Computed properties of Hg3Se2 (P-421m)

Hg3Se2 was built from Au3Se2 (P-421m; itself made from Cu3Se2 by substitution) by replacing Au by Hg.

Method
Structure relaxed by PBEsol in the program VASP. Relaxed separately: the machine-learned potential PET-MAD-S 1.6.

Computing times, on virtual CPUs of a shared server
Method | k-points | One run
PBEsol (VASP) | 5×5×7 | 3.4 min on 1 CPU
r2SCAN+rVV10 (VASP) | 5×5×7 | 5.6 min on 6 CPUs
PET-MAD-S 1.6 | n/a | under 1 s on 1 CPU
One run is the wall time to compute the 10-atom cell from scratch, at fixed geometry with those k-points, plus any analysis of its bands, orbitals and charges, which differs between methods.

An atom moved by 0.9 Å as the cell relaxed, so its bonds may not be those that it was built with. The cell's proportions changed by 39% as it relaxed. A machine-learned potential finds that this structure, once disturbed, distorts and gains at least 38 meV per atom.

Structure
The crystal is tetragonal (P-421m). Its primitive cell in POSCAR format:
Hg3Se2
1.0
8.021 0 0
0 8.021 0
0 0 4.1417
Se Hg
4 6
Direct
0.338 0.838 0.2192
0.838 0.662 0.7808
0.162 0.338 0.7808
0.662 0.162 0.2192
0.5 0.5 0
0 0 0
0.1739 0.6739 0.6594
0.6739 0.8261 0.3406
0.3261 0.1739 0.3406
0.8261 0.3261 0.6594

Properties
Property | PBEsol | PET-MAD-S 1.6
Formation energy (eV/atom) | −0.008 | −0.053
Volume per atom (Å³) | 26.65 | 29.53

It has no band gap in PBEsol.

Stability
At 0 K, PET-MAD-S 1.6 finds a vibration that is very soft or unstable.